Relaxed structures: GaTe

A uniaxial stress strained a sheet of GaTe in its plane, at right angles to a shortest lattice vector. Positive strain is tensile. The atoms and the rest of the lattice relaxed, so that the only stress is the imposed one.

A sheet of GaTe, relaxed in PBEsol+D3(BJ) (SIESTA):
4
Lattice="0 4.0399 0 -3.4987 -2.02 0 0 0 18.0064" pbc="T T F"
Te -2.332 0 6.499
Ga -1.166 2.02 7.793
Ga -1.166 2.02 10.214
Te -2.332 0 11.508

A sheet of GaTe, +1% uniaxial strain in its plane, at right angles to a shortest lattice vector, relaxed in PBEsol (GPAW):
4
Lattice="0 4.0437 0 -3.5401 -2.0218 0 0 0 18.0064" pbc="T T F"
Te -2.364 0 6.516
Ga -1.176 2.022 7.784
Ga -1.176 2.022 10.222
Te -2.364 0 11.491

A sheet of GaTe, +1% uniaxial strain in its plane, at right angles to a shortest lattice vector, relaxed in PBE+D3(BJ) (VASP):
4
Lattice="0 4.0706 0 -3.5677 -2.0353 0 0 0 18.0064" pbc="T T F"
Te -2.383 0 6.505
Ga -1.185 2.035 7.781
Ga -1.185 2.035 10.225
Te -2.383 0 11.501

A sheet of GaTe, +1% uniaxial strain in its plane, at right angles to a shortest lattice vector, relaxed in PBEsol+D3(BJ) (SIESTA):
4
Lattice="0 4.0302 0 -3.5332 -2.0151 0 0 0 18.0064" pbc="T T F"
Te -2.36 0 6.506
Ga -1.173 2.015 7.792
Ga -1.173 2.015 10.214
Te -2.36 0 11.501

A sheet of GaTe, +2% uniaxial strain in its plane, at right angles to a shortest lattice vector, relaxed in PBEsol (GPAW):
4
Lattice="0 4.0356 0 -3.5752 -2.0178 0 0 0 18.0064" pbc="T T F"
Te -2.392 0 6.523
Ga -1.184 2.018 7.784
Ga -1.184 2.018 10.222
Te -2.392 0 11.483

A sheet of GaTe, +2% uniaxial strain in its plane, at right angles to a shortest lattice vector, relaxed in PBE+D3(BJ) (VASP):
4
Lattice="0 4.0627 0 -3.603 -2.0313 0 0 0 18.0064" pbc="T T F"
Te -2.411 0 6.512
Ga -1.192 2.031 7.781
Ga -1.192 2.031 10.226
Te -2.411 0 11.494

A sheet of GaTe, +2% uniaxial strain in its plane, at right angles to a shortest lattice vector, relaxed in PBEsol+D3(BJ) (SIESTA):
4
Lattice="0 4.0209 0 -3.5682 -2.0104 0 0 0 18.0064" pbc="T T F"
Te -2.388 0 6.513
Ga -1.18 2.01 7.792
Ga -1.18 2.01 10.215
Te -2.388 0 11.493

A sheet of GaTe, +3% uniaxial strain in its plane, at right angles to a shortest lattice vector, relaxed in PBEsol (GPAW):
4
Lattice="0 4.0283 0 -3.6102 -2.0141 0 0 0 18.0064" pbc="T T F"
Te -2.419 0 6.531
Ga -1.191 2.014 7.784
Ga -1.191 2.014 10.223
Te -2.419 0 11.476

A sheet of GaTe, +3% uniaxial strain in its plane, at right angles to a shortest lattice vector, relaxed in PBE+D3(BJ) (VASP):
4
Lattice="0 4.0555 0 -3.6383 -2.0277 0 0 0 18.0064" pbc="T T F"
Te -2.438 0 6.519
Ga -1.2 2.028 7.78
Ga -1.2 2.028 10.226
Te -2.438 0 11.487

A sheet of GaTe, +3% uniaxial strain in its plane, at right angles to a shortest lattice vector, relaxed in r2SCAN (GPAW):
4
Lattice="0 4.0563 0 -3.6397 -2.0281 0 0 0 18.0064" pbc="T T F"
Te -2.438 0 6.551
Ga -1.202 2.028 7.785
Ga -1.202 2.028 10.222
Te -2.438 0 11.455

A sheet of GaTe, +3% uniaxial strain in its plane, at right angles to a shortest lattice vector, relaxed in PBEsol+D3(BJ) (SIESTA):
4
Lattice="0 4.0143 0 -3.6032 -2.0072 0 0 0 18.0064" pbc="T T F"
Te -2.416 0 6.522
Ga -1.187 2.007 7.791
Ga -1.187 2.007 10.215
Te -2.416 0 11.485

A sheet of GaTe, +3% uniaxial strain in its plane, at right angles to a shortest lattice vector, other dimensions held, relaxed in PBEsol (GPAW):
4
Lattice="0 4.0473 0 -3.6102 -2.0236 0 0 0 18.0064" pbc="T T F"
Te -2.417 0 6.535
Ga -1.193 2.024 7.783
Ga -1.193 2.024 10.223
Te -2.417 0 11.471

A sheet of GaTe, +3% uniaxial strain in its plane, at right angles to a shortest lattice vector, other dimensions held, relaxed in PBE+D3(BJ) (VASP):
4
Lattice="0 4.0788 0 -3.6383 -2.0394 0 0 0 18.0064" pbc="T T F"
Te -2.436 0 6.524
Ga -1.202 2.039 7.78
Ga -1.202 2.039 10.227
Te -2.436 0 11.482

A sheet of GaTe, +3% uniaxial strain in its plane, at right angles to a shortest lattice vector, other dimensions held, relaxed in PBEsol+D3(BJ) (SIESTA):
4
Lattice="0 4.0394 0 -3.6032 -2.0197 0 0 0 18.0064" pbc="T T F"
Te -2.413 0 6.528
Ga -1.19 2.02 7.791
Ga -1.19 2.02 10.215
Te -2.413 0 11.479
